Relaxed structures: NbTe3

In NbTe3, every Nb atom was replaced by Sb or W. Each began in the structure of NbTe3, and the atoms and the lattice relaxed within its symmetry.

NbTe3 (Cmcm), relaxed in r2SCAN+rVV10 (our DFT code):
{"group": "Cmcm", "cell": {"a": 3.638, "b": 13.504, "c": 8.715}, "sites": [["Nb", "4c", 0, 0.2369, 0.75], ["Te", "4c", 0, 0.4209, 0.25], ["Te", "8f", 0, 0.149, 0.0655]]}

NbTe3 (Cmcm), relaxed in rVV10 (our DFT code):
{"group": "Cmcm", "cell": {"a": 3.686, "b": 13.636, "c": 8.891}, "sites": [["Nb", "4c", 0, 0.236, 0.75], ["Te", "4c", 0, 0.4225, 0.25], ["Te", "8f", 0, 0.1485, 0.0664]]}

NbTe3 (Cmcm), relaxed in LDA (VASP):
{"group": "Cmcm", "cell": {"a": 3.557, "b": 13.088, "c": 8.617}, "sites": [["Nb", "4c", 0, 0.2338, 0.75], ["Te", "4c", 0, 0.4291, 0.25], ["Te", "8f", 0, 0.1473, 0.0642]]}

NbTe3 (Cmcm), relaxed in BEEF-vdW (VASP):
{"group": "Cmcm", "cell": {"a": 3.662, "b": 13.821, "c": 8.815}, "sites": [["Nb", "4c", 0, 0.2364, 0.75], ["Te", "4c", 0, 0.4191, 0.25], ["Te", "8f", 0, 0.1508, 0.0659]]}

NbTe3 (Cmcm), relaxed in vdW-DF-cx (SIESTA):
{"group": "Cmcm", "cell": {"a": 3.614, "b": 13.143, "c": 8.807}, "sites": [["Nb", "4c", 0, 0.2341, 0.75], ["Te", "4c", 0, 0.4299, 0.25], ["Te", "8f", 0, 0.1462, 0.065]]}

SbTe3 (Cmcm), relaxed in r2SCAN+rVV10 (our DFT code):
{"group": "Cmcm", "cell": {"a": 3.97, "b": 15.584, "c": 8.246}, "sites": [["Sb", "4c", 0, 0.2744, 0.75], ["Te", "4c", 0, 0.3887, 0.25], ["Te", "8f", 0, 0.117, 0.0584]]}

SbTe3 (Cmcm), relaxed in rVV10 (our DFT code):
{"group": "Cmcm", "cell": {"a": 4.054, "b": 15.733, "c": 8.395}, "sites": [["Sb", "4c", 0, 0.2722, 0.75], ["Te", "4c", 0, 0.3929, 0.25], ["Te", "8f", 0, 0.116, 0.0593]]}

SbTe3 (Cmcm), relaxed in LDA (VASP):
{"group": "Cmcm", "cell": {"a": 3.9, "b": 14.986, "c": 8.132}, "sites": [["Sb", "4c", 0, 0.2656, 0.75], ["Te", "4c", 0, 0.4011, 0.25], ["Te", "8f", 0, 0.1162, 0.0588]]}

SbTe3 (Cmcm), relaxed in BEEF-vdW (VASP):
{"group": "Cmcm", "cell": {"a": 4.044, "b": 16.065, "c": 8.383}, "sites": [["Sb", "4c", 0, 0.2721, 0.75], ["Te", "4c", 0, 0.3857, 0.25], ["Te", "8f", 0, 0.1186, 0.0624]]}

SbTe3 (Cmcm), relaxed in vdW-DF-cx (SIESTA):
{"group": "Cmcm", "cell": {"a": 3.952, "b": 14.872, "c": 8.341}, "sites": [["Sb", "4c", 0, 0.2609, 0.75], ["Te", "4c", 0, 0.4137, 0.25], ["Te", "8f", 0, 0.1166, 0.0584]]}

WTe3 (Cmcm), relaxed in r2SCAN+rVV10 (our DFT code):
{"group": "Cmcm", "cell": {"a": 3.564, "b": 13.719, "c": 8.421}, "sites": [["Te", "4c", 0, 0.4192, 0.25], ["Te", "8f", 0, 0.1519, 0.0629], ["W", "4c", 0, 0.2344, 0.75]]}

WTe3 (Cmcm), relaxed in rVV10 (our DFT code):
{"group": "Cmcm", "cell": {"a": 3.617, "b": 13.812, "c": 8.634}, "sites": [["Te", "4c", 0, 0.4224, 0.25], ["Te", "8f", 0, 0.1518, 0.0647], ["W", "4c", 0, 0.2329, 0.75]]}

WTe3 (Cmcm), relaxed in LDA (VASP):
{"group": "Cmcm", "cell": {"a": 3.501, "b": 13.209, "c": 8.369}, "sites": [["Te", "4c", 0, 0.4252, 0.25], ["Te", "8f", 0, 0.1489, 0.062], ["W", "4c", 0, 0.2343, 0.75]]}

WTe3 (Cmcm), relaxed in BEEF-vdW (VASP):
{"group": "Cmcm", "cell": {"a": 3.58, "b": 14.213, "c": 8.542}, "sites": [["Te", "4c", 0, 0.4174, 0.25], ["Te", "8f", 0, 0.1551, 0.0638], ["W", "4c", 0, 0.233, 0.75]]}

WTe3 (Cmcm), relaxed in vdW-DF-cx (SIESTA):
{"group": "Cmcm", "cell": {"a": 3.561, "b": 13.1, "c": 8.606}, "sites": [["Te", "4c", 0, 0.4301, 0.25], ["Te", "8f", 0, 0.1474, 0.0641], ["W", "4c", 0, 0.2329, 0.75]]}

WTe3 (Cmcm), held on the lattice of NbTe3, relaxed in r2SCAN+rVV10 (our DFT code):
{"group": "Cmcm", "cell": {"a": 3.637, "b": 13.501, "c": 8.716}, "sites": [["Te", "4c", 0, 0.4201, 0.25], ["Te", "8f", 0, 0.1536, 0.0669], ["W", "4c", 0, 0.2339, 0.75]]}

WTe3 (Cmcm), held on the lattice of NbTe3, relaxed in rVV10 (our DFT code):
{"group": "Cmcm", "cell": {"a": 3.686, "b": 13.636, "c": 8.891}, "sites": [["Te", "4c", 0, 0.4214, 0.25], ["Te", "8f", 0, 0.1526, 0.0684], ["W", "4c", 0, 0.2335, 0.75]]}

WTe3 (Cmcm), held on the lattice of NbTe3, relaxed in LDA (VASP):
{"group": "Cmcm", "cell": {"a": 3.557, "b": 13.09, "c": 8.618}, "sites": [["Te", "4c", 0, 0.4254, 0.25], ["Te", "8f", 0, 0.1505, 0.065], ["W", "4c", 0, 0.2336, 0.75]]}

WTe3 (Cmcm), held on the lattice of NbTe3, relaxed in BEEF-vdW (VASP):
{"group": "Cmcm", "cell": {"a": 3.661, "b": 13.82, "c": 8.817}, "sites": [["Te", "4c", 0, 0.4185, 0.25], ["Te", "8f", 0, 0.155, 0.0672], ["W", "4c", 0, 0.2337, 0.75]]}

WTe3 (Cmcm), held on the lattice of NbTe3, relaxed in vdW-DF-cx (SIESTA):
{"group": "Cmcm", "cell": {"a": 3.613, "b": 13.135, "c": 8.807}, "sites": [["Te", "4c", 0, 0.4274, 0.25], ["Te", "8f", 0, 0.1488, 0.0663], ["W", "4c", 0, 0.2335, 0.75]]}
